Relaxed structures: Cs2SiSe3

The amount of Al in Cs2SiSe3 was varied, by putting it in place of one Si atom in cells of 36 and 24 atoms. In each cell the atoms and the lattice relaxed.

Al substituting for Si in Cs2SiSe3 (C2/m), 16.7% Al, spin-polarized, relaxed in PBEsol (GPAW):
36
Lattice="-5.8174 0 8.4621 8.3315 0 8.3849 -7.0745 10.9596 0.0386" pbc="T T T"
Se -2.197 3.662 0.944
Se 1.344 0 2.325
Si -3.504 3.66 2.746
Cs -6.128 7.34 2.702
Se -2.934 1.918 4.233
Se -2.935 5.402 4.225
Se -2.786 9.162 4.304
Si 4.79 0 5.659
Si -2.355 3.664 5.71
Cs 0.283 7.32 5.75
Cs 0.306 0 5.756
Se -0.153 3.668 6.081
Se -7.228 7.291 6.12
Cs -3.828 0 7.32
Cs 3.211 3.645 7.258
Cs -3.863 7.315 7.296
Se 3.459 0 7.46
Se -3.653 3.664 7.519
Se -0.833 0 9.254
Se -0.94 7.298 9.367
Cs 6.349 0 9.576
Cs -0.727 3.629 9.577
Cs -7.801 7.331 9.616
Se 2.627 3.659 10.75
Se -4.447 7.301 10.789
Cs 2.185 0 11.098
Cs -4.87 3.62 11.125
Al -2.171 0 11.171
Si -2.247 7.3 11.17
Se -1.677 5.558 12.649
Se -1.529 1.798 12.728
Se -1.677 9.042 12.657
Si -1.098 7.296 14.134
Cs 1.54 3.64 14.173
Se 1.174 0 14.561
Se -2.396 7.296 15.943

Al substituting for Si in Cs2SiSe3 (C2/m), 25% Al, spin-polarized, relaxed in PBEsol (GPAW):
24
Lattice="0 -7.3071 0 -7.0811 3.6535 0.0358 -2.5234 0 -16.8681" pbc="T T T"
Se -4.637 -3.654 -16.035
Cs -4.524 0 -15.719
Se -8.27 -3.654 -14.493
Cs -8.664 0 -14.166
Al -5.966 -3.654 -14.112
Se -5.337 -5.451 -12.561
Se -5.337 -1.856 -12.561
Si -4.84 -3.654 -11.17
Cs -2.254 0 -11.121
Se -2.637 -3.654 -10.737
Cs -6.353 0 -9.564
Se -6.159 -3.654 -9.359
Se -3.448 0 -7.479
Cs -3.241 -3.654 -7.259
Se -6.965 0 -6.072
Cs -7.395 -3.654 -5.736
Si -4.766 0 -5.685
Se -4.202 -1.743 -4.199
Se -4.202 1.743 -4.199
Cs -0.963 -3.654 -2.661
Si -3.618 0 -2.719
Se -1.414 0 -2.36
Cs -5.144 -3.654 -1.105
Se -4.918 0 -0.915
